Relaxed structures from a DFT study of interstitial P in TeO2 (P41212)

They can include metastable forms and reference structures, such as a clean host or a free molecule. Learned potentials proposed many of the starting structures, and made any amorphous part.

A periodic cell (O32PTe16, charge -1), relaxed in r2SCAN:
49
Lattice="-9.6885 0 0 0 -9.6885 0 -4.8443 -4.8443 7.7035" pbc="T T T"
Te -9.521 -4.752 0.046
Te -4.577 -4.798 0.022
P -8.198 -9.397 0.165
Te -1.036 -9.329 0.153
O -2.943 -6.139 0.469
O -8.055 -1.273 0.501
O -8.202 -6.233 0.648
O -3.412 -1.298 0.618
O -4.132 -8.441 1.453
O -4.029 -3.758 1.527
O -8.908 -3.653 1.48
Te -2.456 -7.208 1.952
Te -7.352 -2.402 2.018
Te -2.624 -2.295 1.995
Te -7.595 -7.291 2.117
O -5.988 -5.53 2.296
O -10.962 -10.259 2.435
O -6.138 -10.29 2.394
O -9.264 -8.241 2.4
O -10.79 -5.563 2.404
O -8.539 -11.329 3.245
O -3.751 -11.401 3.391
O -3.634 -6.483 3.352
O -8.242 -6.199 3.599
Te -4.923 -5.04 3.734
Te -9.799 -9.663 3.833
Te -5.016 -9.716 3.775
Te -9.776 -4.952 3.877
O -6.867 -3.447 3.921
O -11.512 -3.584 4.206
O -11.463 -8.508 4.364
O -6.613 -8.438 4.357
O -10.501 -10.929 5.196
O -5.673 -10.801 5.163
O -5.532 -6.085 5.195
O -10.392 -6.087 5.266
Te -7.164 -12.154 5.508
Te -11.89 -12.199 5.705
Te -11.923 -7.45 5.847
Te -7.029 -7.317 5.838
O -5.653 -13.035 6.224
O -12.723 -4.484 6.345
O -8.274 -4.197 6.345
O -13.149 -9.128 6.384
O -8.265 -9.035 6.401
O -10.586 -12.627 7.051
O -10.731 -8.019 7.187
O -5.853 -7.938 7.174
Te -9.578 -14.286 7.658

A periodic cell (O32PTe16, charge +1), relaxed in r2SCAN:
49
Lattice="-9.6885 0 0 0 -9.6885 0 -4.8443 -4.8443 7.7035" pbc="T T T"
O -3.011 -5.978 0.375
O -7.55 -5.682 0.488
O -3.016 -1.171 0.481
O -7.933 -0.899 0.673
O -9.067 -8.025 0.95
O -4.13 -8.42 1.299
O -4.093 -3.6 1.343
O -9.021 -3.415 1.332
P -6.391 -6.218 1.356
Te -2.607 -7.106 1.855
Te -2.491 -2.318 1.878
Te -7.424 -2.231 1.914
O -10.945 -10.376 2.444
Te -7.729 -8.203 2.405
O -10.931 -5.567 2.417
O -5.983 -10.397 2.498
O -6.419 -5.34 2.721
O -3.828 -6.519 3.165
O -3.626 -11.541 3.341
O -8.501 -11.454 3.401
O -8.64 -6.941 3.529
Te -9.783 -5.115 3.827
Te -9.887 -9.895 3.923
Te -4.801 -9.911 3.872
Te -4.941 -4.854 3.904
O -6.393 -8.374 4.297
O -11.333 -3.719 4.293
O -6.507 -3.559 4.346
O -11.445 -8.521 4.35
O -10.383 -11.027 5.346
O -5.468 -10.891 5.331
O -10.372 -6.087 5.32
O -5.447 -5.994 5.3
Te -11.959 -12.357 5.725
Te -7.186 -12.194 5.731
Te -7.069 -7.333 5.738
Te -11.954 -7.384 5.768
O -8.321 -8.914 6.1
O -13.375 -4.227 6.094
O -13.277 -8.949 6.206
O -8.473 -4.128 6.165
O -6.136 -12.876 7.132
O -10.954 -13.001 7.172
O -5.981 -8.006 7.153
O -10.859 -7.922 7.196
Te -9.513 -14.433 7.628
Te -4.796 -14.342 7.571
Te -9.41 -9.501 7.56
Te -14.332 -9.471 7.665

A periodic cell (O32PTe16, charge +3), relaxed in r2SCAN:
49
Lattice="-9.6885 0 0 0 -9.6885 0 -4.8443 -4.8443 7.7035" pbc="T T T"
Te -9.476 -4.7 0.097
Te -4.657 -4.613 0.052
Te -4.593 -9.612 0.156
O -3.019 -5.893 0.544
P -8.093 -9.358 0.637
O -8.138 -6.123 0.618
O -7.869 -1.208 0.716
O -2.995 -0.998 0.676
O -4.278 -8.276 1.422
O -4.036 -3.392 1.354
O -8.922 -3.535 1.503
Te -2.534 -7.051 1.939
Te -2.343 -2.301 1.889
O -8.468 -8.713 1.954
Te -7.17 -6.817 2.092
Te -7.297 -2.451 2.203
O -10.801 -10.358 2.349
O -6.185 -5.131 2.257
O -5.93 -10.485 2.524
O -10.819 -5.602 2.462
O -3.672 -6.465 3.332
O -3.34 -11.471 3.549
O -8.445 -11.413 3.5
O -8.378 -6.458 3.498
Te -4.871 -4.848 3.755
Te -9.843 -9.803 3.863
Te -9.793 -5.015 3.938
Te -5.094 -9.656 3.979
O -11.558 -3.815 4.323
O -11.468 -8.557 4.356
O -6.7 -8.596 4.36
O -6.69 -3.512 4.385
O -5.708 -6.102 4.877
O -10.57 -11.057 5.157
Te -12.246 -12.09 5.297
O -5.524 -10.89 5.343
O -10.319 -6.178 5.314
Te -7.255 -12.039 5.748
O -4.131 -4.241 5.652
Te -11.933 -7.431 5.804
Te -7.227 -7.427 5.781
O -8.417 -9.013 6.261
O -8.546 -13.665 6.392
O -13.203 -9.048 6.359
Te -5.325 -4.773 7.042
O -6.001 -7.832 7.146
O -6.062 -12.677 7.194
O -10.812 -7.935 7.241
O -11.823 -13.509 7.593

A periodic cell (O32PTe16, charge +5), relaxed in r2SCAN:
49
Lattice="-9.6885 0 0 0 -9.6885 0 -4.8443 -4.8443 7.7035" pbc="T T T"
Te -0.229 -0.222 0.038
Te -4.791 -9.566 0.126
O -8.128 -6.454 0.214
O -8.154 -1.352 0.333
O -3.102 -5.929 0.517
O -3.056 -1.184 0.457
O -8.702 -8.661 1.178
O -8.838 -3.856 1.358
O -4.077 -3.51 1.44
O -4.269 -8.367 1.464
Te -2.436 -2.443 1.721
Te -7.491 -2.381 1.794
Te -2.605 -7.042 1.98
O -10.738 -10.169 2.154
O -6.05 -10.355 2.435
O -10.897 -5.553 2.41
Te -6.952 -7.152 2.621
O -6.1 -5.45 2.696
O -8.581 -11.453 3.19
O -3.296 -11.352 3.365
O -3.743 -6.466 3.393
O -8.507 -6.66 3.479
Te -9.649 -9.716 3.635
Te -4.963 -9.816 3.848
Te -9.822 -4.985 3.843
Te -4.886 -4.83 4.083
O -11.503 -3.675 4.202
O -11.305 -8.595 4.308
O -6.515 -8.16 4.313
O -6.616 -3.759 4.535
O -10.297 -10.951 4.988
Te -11.998 -11.81 5.058
O -5.497 -10.911 5.253
O -10.387 -6.064 5.275
O -5.359 -5.952 5.52
Te -11.883 -7.447 5.716
Te -7.22 -12.345 5.926
Te -7.261 -7.261 5.95
O -13.224 -9.096 6.229
O -8.359 -8.915 6.24
O -8.702 -3.992 6.345
O -13.53 -13.543 6.516
O -10.78 -7.944 7.186
O -6.052 -7.901 7.254
O -6.209 -12.989 7.408
O -11.309 -12.974 7.462
Te -14.407 -9.634 7.574
P -12.812 -12.802 7.687
Te -9.481 -9.484 7.687

A periodic cell (O32PTe16, charge -2, atomic moments summing to 0.7 μB), relaxed in r2SCAN:
49
Lattice="-9.6885 0 0 0 -9.6885 0 -4.8443 -4.8443 7.7035" pbc="T T T"
Te -9.547 -4.77 0.035
Te -4.575 -4.812 0.016
Te -1.064 -9.324 0.132
P -8.217 -9.405 0.173
O -2.953 -6.173 0.459
O -8.088 -1.276 0.517
O -8.235 -6.266 0.63
O -3.423 -1.333 0.624
O -4.138 -8.474 1.45
O -4.011 -3.794 1.533
O -8.917 -3.691 1.476
Te -2.437 -7.227 1.951
Te -7.329 -2.415 2.03
Te -2.604 -2.305 1.999
Te -7.587 -7.292 2.114
O -5.972 -5.526 2.287
O -10.956 -10.265 2.43
O -6.128 -10.305 2.41
O -9.245 -8.249 2.431
O -10.786 -5.585 2.399
O -8.55 -11.36 3.24
O -3.726 -11.401 3.394
O -3.627 -6.479 3.363
O -8.227 -6.169 3.572
Te -4.893 -5.028 3.715
Te -9.793 -9.678 3.841
Te -4.986 -9.684 3.771
Te -9.763 -4.933 3.866
O -6.837 -3.417 3.923
O -11.535 -3.604 4.206
O -11.441 -8.51 4.382
O -6.583 -8.391 4.353
O -10.51 -10.957 5.191
O -5.678 -10.762 5.156
O -10.383 -6.085 5.242
O -5.539 -6.034 5.191
Te -7.181 -12.11 5.5
Te -11.915 -12.21 5.703
Te -7.03 -7.282 5.84
Te -11.923 -7.439 5.862
O -5.658 -12.965 6.258
O -12.748 -4.495 6.347
O -8.287 -4.188 6.348
O -13.154 -9.106 6.388
O -8.252 -9.035 6.405
O -10.624 -12.649 7.053
O -10.72 -8.008 7.2
O -5.857 -7.895 7.175
Te -9.598 -14.317 7.653

A periodic cell (O32PTe16, atomic moments summing to 0.7 μB), relaxed in r2SCAN:
49
Lattice="-9.6885 0 0 0 -9.6885 0 -4.8443 -4.8443 7.7035" pbc="T T T"
Te -9.525 -4.727 0.008
P -8.096 -9.494 0.074
Te -0.942 -9.25 0.317
O -7.965 -1.362 0.43
O -3.015 -6.098 0.529
O -8.192 -6.221 0.602
O -3.234 -1.261 0.58
O -4.168 -8.451 1.488
O -8.926 -3.659 1.47
O -4.121 -3.698 1.482
Te -2.55 -7.123 2.042
Te -7.338 -2.429 2.026
Te -2.628 -2.359 1.981
Te -7.615 -7.263 2.071
O -9.349 -8.296 2.196
O -10.949 -10.338 2.443
O -6.133 -10.338 2.362
O -6.083 -5.553 2.362
O -10.882 -5.535 2.448
O -8.513 -11.365 3.262
O -3.741 -11.423 3.365
O -3.738 -6.509 3.425
O -8.362 -6.332 3.571
Te -5.012 -9.737 3.739
Te -9.798 -9.674 3.804
Te -5.021 -4.993 3.795
Te -9.801 -4.94 3.878
O -6.804 -3.491 4.034
O -11.446 -3.549 4.188
O -11.425 -8.479 4.314
O -6.59 -8.407 4.304
O -5.671 -10.791 5.144
O -10.475 -10.877 5.209
O -10.388 -6.035 5.298
O -5.649 -5.983 5.271
Te -7.122 -12.137 5.583
Te -11.847 -12.184 5.696
Te -11.921 -7.447 5.815
Te -7.078 -7.36 5.812
O -12.73 -4.548 6.257
O -13.131 -9.12 6.363
O -8.264 -9.098 6.37
O -8.152 -4.189 6.431
O -5.597 -12.871 6.451
O -10.548 -12.672 7.003
O -10.707 -8.005 7.137
O -5.856 -7.912 7.14
Te -9.515 -14.311 7.671
Te -9.465 -9.628 7.698

A periodic cell (O32PTe16, charge +2, atomic moments summing to 0.7 μB), relaxed in r2SCAN:
49
Lattice="-9.6885 0 0 0 -9.6885 0 -4.8443 -4.8443 7.7035" pbc="T T T"
Te -4.673 -4.62 0.006
Te -4.543 -9.654 0.104
Te -9.444 -4.723 0.076
O -6.95 -8.772 0.187
O -3.095 -5.997 0.511
O -2.934 -1.015 0.517
O -8.12 -6.189 0.641
P -8.169 -9.397 0.79
O -8.072 -1.259 0.843
O -4.044 -3.467 1.337
O -4.247 -8.387 1.459
O -8.944 -3.639 1.557
Te -2.546 -7.095 1.924
Te -2.431 -2.223 1.966
O -8.611 -8.696 2.06
Te -7.199 -6.828 2.166
O -6.136 -5.16 2.239
Te -7.319 -2.475 2.275
O -10.87 -10.307 2.43
O -10.871 -5.595 2.396
O -6.09 -10.472 2.518
O -3.627 -11.324 3.284
O -3.687 -6.478 3.309
O -8.427 -6.378 3.529
O -8.508 -11.468 3.557
Te -4.818 -4.832 3.707
Te -9.855 -9.779 3.91
Te -4.992 -9.78 3.88
Te -9.866 -4.924 3.85
O -11.605 -3.559 4.036
O -6.641 -8.575 4.32
O -11.448 -8.45 4.341
O -6.677 -3.446 4.318
O -5.727 -6.013 4.841
O -10.522 -10.94 5.284
O -5.516 -10.88 5.324
O -10.515 -5.963 5.277
Te -12.022 -12.226 5.583
Te -7.232 -12.007 5.731
O -3.968 -4.364 5.675
Te -7.147 -7.498 5.773
Te -11.948 -7.409 5.829
O -8.318 -9.07 6.287
O -8.557 -13.609 6.356
O -13.029 -9.096 6.456
O -5.822 -7.881 7.049
Te -5.263 -4.815 6.999
O -6.009 -12.72 7.114
O -10.679 -7.833 7.157

A periodic cell (O32PTe16, charge +4, atomic moments summing to 0.7 μB), relaxed in r2SCAN:
49
Lattice="-9.6885 0 0 0 -9.6885 0 -4.8443 -4.8443 7.7035" pbc="T T T"
Te -4.717 -4.676 0.036
Te -4.748 -9.55 0.148
Te -0.217 -0.158 0.218
O -8.186 -1.284 0.469
O -3.026 -1.066 0.513
O -3.072 -5.823 0.573
O -8.724 -8.506 1.148
O -8.786 -3.871 1.339
O -4.28 -8.273 1.428
O -4.138 -3.42 1.398
Te -2.46 -2.482 1.624
Te -7.431 -2.324 1.865
Te -2.58 -7.038 1.957
O -10.591 -10.061 2.129
O -6.122 -10.344 2.442
Te -6.817 -6.946 2.443
O -10.717 -5.693 2.413
O -5.97 -5.21 2.522
O -8.548 -11.45 3.277
O -3.196 -11.314 3.272
O -3.649 -6.387 3.37
O -8.244 -6.608 3.628
Te -9.582 -9.688 3.736
Te -9.762 -5.012 3.88
Te -5.142 -9.766 3.958
Te -4.894 -4.875 4.116
O -11.472 -3.77 4.156
O -11.303 -8.611 4.337
O -6.686 -8.76 4.646
O -6.662 -3.902 4.644
Te -12.03 -11.862 4.929
O -10.328 -10.975 4.953
O -5.39 -11.171 5.175
O -5.457 -6.255 5.258
O -10.331 -6.118 5.296
Te -11.91 -7.437 5.715
Te -7.217 -7.363 5.833
Te -7.169 -12.322 5.932
O -13.425 -8.967 6.149
O -8.562 -8.906 6.286
O -8.715 -13.639 6.364
O -13.534 -13.58 6.484
O -10.957 -8.004 7.251
O -6.157 -7.895 7.351
O -11.33 -12.952 7.482
O -6.222 -12.912 7.482
P -12.829 -12.745 7.587
O -13.039 -11.236 7.592
Te -14.441 -9.605 7.592

A periodic cell (O32PTe16, charge +5), relaxed in r2SCAN:
49
Lattice="-9.6885 0 0 0 -9.6885 0 -4.8443 -4.8443 7.7035" pbc="T T T"
P -7.855 -9.321 0.096
Te -4.684 -4.802 0.115
Te -9.435 -4.633 0.055
Te -4.512 -9.8 0.24
O -3.105 -6.099 0.527
O -7.56 -1.106 0.467
O -7.922 -5.903 0.555
O -3.162 -1.449 0.722
O -8.577 -8.624 1.259
O -8.941 -3.385 1.407
O -4.154 -8.538 1.584
O -4.079 -3.766 1.62
Te -2.567 -7.059 2.045
Te -7.301 -6.963 1.974
Te -2.354 -2.489 2.084
Te -7.257 -2.361 2.058
O -10.928 -10.441 2.351
O -5.865 -10.411 2.436
O -11.024 -5.489 2.521
O -6.204 -5.272 2.501
O -8.386 -11.252 3.348
O -8.629 -6.644 3.28
O -3.863 -6.512 3.364
O -3.376 -11.505 3.622
Te -9.88 -9.76 3.729
Te -5.014 -9.516 3.835
Te -4.907 -4.798 3.752
Te -9.78 -5.074 3.89
O -6.564 -3.236 4.068
O -6.59 -8.347 4.21
O -11.45 -8.523 4.305
O -11.509 -3.728 4.38
O -10.48 -10.967 5.161
O -5.679 -10.596 5.29
O -10.261 -6.148 5.333
O -5.937 -5.604 5.28
Te -12.122 -11.988 5.387
Te -7.146 -11.843 5.507
Te -7.36 -7.635 5.822
Te -11.856 -7.466 5.84
O -8.332 -9.265 6.32
O -13.166 -9.039 6.297
O -13.613 -4.572 6.552
O -5.845 -12.63 6.715
O -7.983 -4.365 6.683
O -5.983 -7.865 7.053
Te -5.948 -4.809 7.054
O -10.634 -8.024 7.182
O -11.458 -13.373 7.358

A periodic cell (O32PTe16, charge +3), relaxed in r2SCAN:
49
Lattice="-9.6885 0 0 0 -9.6885 0 -4.8443 -4.8443 7.7035" pbc="T T T"
Te -4.74 -4.778 0.052
P -7.718 -9.51 0.364
O -7.908 -6.071 0.548
O -3.15 -6.09 0.515
O -3.198 -1.377 0.546
O -8.102 -1.353 0.664
O -8.609 -8.726 1.438
O -4.246 -8.532 1.512
O -9.023 -3.674 1.499
O -4.189 -3.756 1.556
Te -2.65 -7.076 2.037
Te -2.579 -2.327 2.041
Te -7.324 -7.054 2.053
Te -7.423 -2.463 2.142
O -11.077 -10.305 2.354
O -6.199 -10.447 2.476
O -11.095 -5.512 2.486
O -6.268 -5.304 2.576
O -8.698 -6.672 3.281
O -8.655 -11.452 3.41
O -3.748 -11.441 3.424
O -3.905 -6.487 3.355
Te -9.866 -9.735 3.646
Te -4.919 -4.762 3.735
Te -5.004 -9.776 3.756
Te -9.836 -5.018 3.805
O -11.432 -8.343 4.235
O -6.639 -3.32 4.199
O -6.619 -8.375 4.26
O -11.429 -3.575 4.252
O -10.544 -10.67 5.18
O -5.681 -10.675 5.298
O -10.364 -5.989 5.32
O -5.705 -5.636 5.356
Te -11.632 -12.158 5.744
Te -7.15 -11.967 5.693
Te -7.295 -7.631 5.844
Te -11.899 -7.436 5.819
O -8.343 -9.216 6.329
O -13.09 -9.07 6.339
O -10.073 -12.726 6.645
O -7.786 -4.249 6.64
O -13.407 -4.544 6.716
O -5.692 -12.647 6.801
O -10.641 -7.96 7.135
O -5.915 -7.965 7.071
Te -5.73 -4.841 7.126
Te -9.436 -14.397 7.667
Te -14.291 -9.592 7.698

A periodic cell (O32PTe16, charge -3), relaxed in r2SCAN:
49
Lattice="-9.6885 0 0 0 -9.6885 0 -4.8443 -4.8443 7.7035" pbc="T T T"
Te -4.549 -4.875 0.075
Te -9.292 -4.783 0.113
P -9.059 -9.455 0.232
Te -5.608 -9.231 0.33
O -7.655 -6.243 0.538
O -8.664 -1.21 0.532
O -3.171 -6.29 0.575
O -3.258 -1.587 0.64
O -8.885 -8.554 1.479
O -8.596 -3.739 1.539
O -4.024 -3.899 1.644
Te -7.299 -2.135 1.944
Te -7.118 -7.28 2.031
Te -2.501 -7.3 2.075
Te -2.564 -2.479 2.08
O -4.032 -8.326 2.336
O -10.728 -5.425 2.262
O -11.092 -10.204 2.394
O -5.759 -5.743 2.41
O -6.026 -10.169 2.588
O -8.605 -11.261 3.183
O -3.717 -11.461 3.398
O -8.404 -6.316 3.4
O -3.246 -6.206 3.576
O -6.629 -3.111 3.583
Te -9.924 -9.682 3.743
Te -9.686 -4.929 3.782
Te -4.744 -5.061 3.881
Te -4.813 -9.701 4.005
O -11.907 -3.721 4.292
O -11.412 -8.396 4.43
O -6.435 -8.457 4.5
O -10.546 -10.906 5.008
O -10.278 -6.052 5.235
Te -7.308 -12.141 5.285
O -5.545 -10.825 5.319
O -5.341 -6.171 5.272
Te -12.115 -12.153 5.64
O -8.17 -4.134 5.555
Te -11.714 -7.254 5.926
Te -6.955 -7.41 5.988
O -5.887 -12.985 6.242
O -10.585 -12.774 6.527
O -8.184 -9.145 6.475
O -12.998 -9.005 6.478
O -13.179 -13.794 6.685
O -10.536 -7.981 7.182
O -5.79 -8.073 7.333
Te -6.699 -14.339 7.492

A periodic cell (O32PTe16, charge +5), relaxed in HSE06:
49
Lattice="-9.6885 0 0 0 -9.6885 0 -4.8443 -4.8443 7.7035" pbc="T T T"
Te -0.204 -0.195 0.045
Te -4.775 -9.552 0.138
O -8.139 -6.451 0.214
O -8.171 -1.364 0.341
O -3.115 -5.923 0.527
O -3.07 -1.178 0.457
O -8.69 -8.665 1.172
O -8.822 -3.863 1.346
O -4.065 -3.509 1.43
O -4.269 -8.363 1.467
Te -2.458 -2.418 1.719
Te -7.5 -2.377 1.788
Te -2.616 -7.023 1.984
O -10.724 -10.165 2.139
O -6.041 -10.366 2.443
O -10.898 -5.563 2.413
Te -6.977 -7.149 2.639
O -6.103 -5.474 2.722
O -8.582 -11.444 3.175
O -3.284 -11.341 3.362
O -3.735 -6.451 3.395
O -8.524 -6.659 3.49
Te -9.664 -9.725 3.626
Te -4.976 -9.825 3.848
Te -9.838 -4.998 3.844
Te -4.895 -4.851 4.096
O -11.506 -3.691 4.189
O -11.286 -8.585 4.304
O -6.506 -8.148 4.313
O -6.606 -3.761 4.551
Te -11.996 -11.832 5.038
O -10.321 -10.952 4.961
O -5.507 -10.901 5.245
O -10.4 -6.061 5.273
O -5.364 -5.951 5.529
Te -11.864 -7.457 5.709
Te -7.217 -12.356 5.933
Te -7.232 -7.28 5.951
O -13.216 -9.096 6.228
O -8.354 -8.901 6.25
O -8.707 -13.666 6.357
O -13.536 -13.534 6.524
O -10.774 -7.956 7.172
O -6.045 -7.916 7.254
O -6.222 -13.005 7.405
O -11.305 -12.986 7.462
Te -14.392 -9.618 7.562
P -12.803 -12.795 7.687
Te -9.471 -9.475 7.684

A periodic cell (O32PTe16, charge +4, net moment 1 μB), relaxed in HSE06:
49
Lattice="-9.6885 0 0 0 -9.6885 0 -4.8443 -4.8443 7.7035" pbc="T T T"
Te -4.71 -4.667 0.039
Te -4.74 -9.531 0.149
Te -0.199 -9.823 0.225
O -8.204 -1.279 0.482
O -3.04 -1.058 0.501
O -3.088 -5.83 0.586
O -8.715 -8.493 1.149
O -8.773 -3.866 1.334
O -4.279 -8.277 1.438
O -4.119 -3.422 1.393
Te -2.472 -2.447 1.621
Te -7.446 -2.309 1.871
Te -2.595 -7.029 1.962
O -10.587 -10.037 2.126
O -6.112 -10.368 2.446
O -10.721 -5.709 2.417
Te -6.821 -6.944 2.462
O -5.966 -5.226 2.536
O -8.562 -11.436 3.268
O -3.193 -11.326 3.277
O -3.653 -6.391 3.377
O -8.244 -6.598 3.621
Te -9.605 -9.69 3.733
Te -9.774 -5.033 3.875
Te -5.154 -9.781 3.953
Te -4.902 -4.9 4.122
O -11.47 -3.769 4.126
O -11.288 -8.592 4.339
O -6.693 -8.747 4.62
O -6.635 -3.911 4.662
Te -12.036 -11.892 4.914
O -10.369 -10.971 4.928
O -5.404 -11.168 5.171
O -5.469 -6.271 5.248
O -10.34 -6.121 5.289
Te -11.893 -7.446 5.717
Te -7.209 -7.389 5.841
Te -7.154 -12.34 5.939
O -13.42 -8.957 6.155
O -8.555 -8.936 6.283
O -8.71 -13.622 6.373
O -13.532 -13.575 6.503
O -10.937 -8.012 7.24
O -6.162 -7.908 7.343
O -11.321 -12.939 7.473
O -6.224 -12.922 7.482
P -12.82 -12.73 7.592
O -13.029 -11.221 7.601
Te -14.423 -9.588 7.594

A periodic cell (O32PTe16, charge +3), relaxed in HSE06:
49
Lattice="-9.6885 0 0 0 -9.6885 0 -4.8443 -4.8443 7.7035" pbc="T T T"
Te -9.459 -4.683 0.084
Te -4.63 -4.587 0.052
Te -4.567 -9.599 0.174
O -3.024 -5.886 0.55
O -8.145 -6.105 0.616
P -8.101 -9.354 0.66
O -7.891 -1.208 0.733
O -2.995 -1 0.676
O -4.263 -8.274 1.436
O -4.011 -3.386 1.364
O -8.918 -3.535 1.493
Te -2.535 -7.025 1.946
Te -2.34 -2.296 1.888
O -8.488 -8.721 1.974
Te -7.184 -6.789 2.081
O -6.183 -5.137 2.247
Te -7.325 -2.443 2.198
O -10.814 -10.36 2.363
O -5.945 -10.496 2.533
O -10.819 -5.601 2.463
O -3.66 -6.436 3.328
O -3.32 -11.492 3.537
O -8.458 -11.429 3.501
O -8.389 -6.444 3.476
Te -4.895 -4.863 3.762
Te -9.85 -9.816 3.864
Te -9.797 -5.027 3.933
Te -5.138 -9.661 3.984
O -11.547 -3.82 4.315
O -11.438 -8.552 4.36
O -6.714 -8.595 4.357
O -6.687 -3.533 4.409
O -5.731 -6.145 4.826
O -10.588 -11.058 5.151
Te -12.233 -12.097 5.262
O -5.547 -10.897 5.337
O -10.316 -6.179 5.303
O -4.139 -4.286 5.657
Te -7.247 -12.067 5.756
Te -11.901 -7.441 5.803
Te -7.207 -7.411 5.772
O -8.414 -8.984 6.265
O -8.53 -13.665 6.416
O -13.191 -9.033 6.36
O -5.992 -7.828 7.121
Te -5.312 -4.762 7.056
O -6.061 -12.685 7.198
O -10.802 -7.936 7.242
O -11.84 -13.505 7.604

A periodic cell (O32PTe16, charge +2, net moment 1 μB), relaxed in HSE06:
49
Lattice="-9.6885 0 0 0 -9.6885 0 -4.8443 -4.8443 7.7035" pbc="T T T"
Te -4.657 -4.601 0.005
Te -4.522 -9.634 0.099
Te -9.428 -4.717 0.074
O -6.957 -8.772 0.172
O -3.103 -5.988 0.52
O -2.946 -1.017 0.512
O -8.114 -6.18 0.65
P -8.166 -9.397 0.798
O -8.085 -1.262 0.855
O -4.036 -3.466 1.335
O -4.224 -8.382 1.452
O -8.938 -3.649 1.553
Te -2.551 -7.069 1.927
Te -2.454 -2.213 1.965
O -8.62 -8.708 2.064
Te -7.201 -6.817 2.162
O -6.13 -5.176 2.233
Te -7.343 -2.465 2.274
O -10.887 -10.322 2.447
O -10.866 -5.602 2.402
O -6.097 -10.487 2.522
O -3.634 -11.322 3.281
O -3.678 -6.454 3.305
O -8.428 -6.374 3.513
O -8.522 -11.471 3.556
Te -4.84 -4.848 3.717
Te -9.866 -4.944 3.849
Te -9.867 -9.792 3.907
Te -5.014 -9.791 3.876
O -11.592 -3.557 4.04
O -6.631 -8.579 4.327
O -11.428 -8.454 4.345
O -6.67 -3.447 4.334
O -5.738 -6.029 4.826
O -10.55 -10.944 5.278
O -5.523 -10.882 5.318
O -10.51 -5.969 5.263
Te -12.026 -12.229 5.565
Te -7.214 -12.019 5.735
O -3.977 -4.356 5.685
Te -7.121 -7.501 5.773
Te -11.931 -7.423 5.825
O -8.318 -9.051 6.287
O -8.548 -13.601 6.365
O -13.027 -9.084 6.453
O -5.818 -7.893 7.048
Te -5.247 -4.793 7.018
O -6.019 -12.722 7.122
O -10.673 -7.838 7.149

A periodic cell (O32PTe16, charge +1), relaxed in HSE06:
49
Lattice="-9.6885 0 0 0 -9.6885 0 -4.8443 -4.8443 7.7035" pbc="T T T"
O -3.033 -5.981 0.378
O -7.557 -5.675 0.504
O -3.025 -1.173 0.487
O -7.947 -0.904 0.667
O -9.063 -8.021 0.936
O -4.123 -8.422 1.296
O -4.084 -3.602 1.341
O -9.015 -3.417 1.336
P -6.395 -6.221 1.36
Te -2.623 -7.092 1.851
Te -2.507 -2.301 1.882
Te -7.441 -2.214 1.913
Te -7.741 -8.175 2.404
O -10.943 -5.577 2.424
O -10.943 -10.384 2.451
O -5.993 -10.396 2.499
O -6.423 -5.358 2.727
O -3.836 -6.508 3.155
O -3.631 -11.526 3.338
O -8.498 -11.434 3.395
O -8.663 -6.936 3.517
Te -9.794 -5.135 3.821
Te -9.895 -9.901 3.916
Te -4.821 -9.927 3.871
Te -4.948 -4.87 3.909
O -6.397 -8.37 4.31
O -11.318 -3.722 4.299
O -11.433 -8.53 4.359
O -6.495 -3.57 4.35
O -10.387 -11.022 5.33
O -5.488 -10.893 5.321
O -10.386 -6.089 5.31
O -5.448 -5.99 5.306
Te -11.94 -12.364 5.72
Te -7.168 -12.214 5.729
Te -7.049 -7.352 5.747
Te -11.94 -7.401 5.768
O -8.319 -8.902 6.126
O -13.367 -4.217 6.088
O -13.268 -8.947 6.218
O -8.463 -4.12 6.174
O -6.126 -12.883 7.125
O -10.942 -13.007 7.155
O -5.968 -8.015 7.156
O -10.85 -7.929 7.187
Te -9.5 -14.417 7.625
Te -4.772 -14.329 7.559
Te -9.406 -9.49 7.565
Te -14.313 -9.46 7.67

A periodic cell (O32PTe16, net moment 1 μB), relaxed in HSE06:
49
Lattice="-9.6885 0 0 0 -9.6885 0 -4.8443 -4.8443 7.7035" pbc="T T T"
Te -4.606 -4.762 0.003
Te -9.51 -4.711 0.007
P -8.081 -9.492 0.089
Te -0.922 -9.239 0.317
O -7.977 -1.366 0.435
O -3.031 -6.087 0.546
O -8.222 -6.234 0.613
O -3.252 -1.26 0.581
O -4.149 -8.445 1.474
O -8.911 -3.663 1.462
O -4.104 -3.691 1.487
Te -2.564 -7.11 2.039
Te -7.359 -2.416 2.024
Te -2.644 -2.335 1.981
Te -7.647 -7.268 2.079
O -9.333 -8.311 2.191
O -10.937 -10.329 2.447
O -6.137 -10.346 2.368
O -6.066 -5.563 2.356
O -10.883 -5.556 2.454
O -8.52 -11.36 3.25
O -3.741 -11.407 3.364
O -3.714 -6.497 3.416
O -8.373 -6.331 3.564
Te -5.03 -9.756 3.743
Te -9.811 -9.681 3.811
Te -5.029 -5.01 3.776
Te -9.814 -4.96 3.879
O -6.795 -3.491 4.038
O -11.441 -3.555 4.196
O -11.405 -8.465 4.321
O -6.577 -8.419 4.314
O -5.677 -10.802 5.148
O -10.503 -10.874 5.205
O -5.655 -5.99 5.245
O -10.403 -6.035 5.296
Te -7.127 -12.156 5.571
Te -11.84 -12.201 5.69
Te -11.903 -7.452 5.823
Te -7.055 -7.369 5.807
O -12.732 -4.547 6.272
O -5.607 -12.888 6.439
O -13.12 -9.115 6.372
O -8.261 -9.075 6.388
O -8.165 -4.179 6.415
O -10.548 -12.675 6.994
O -10.707 -8.007 7.146
O -5.843 -7.91 7.132
Te -9.504 -14.292 7.666
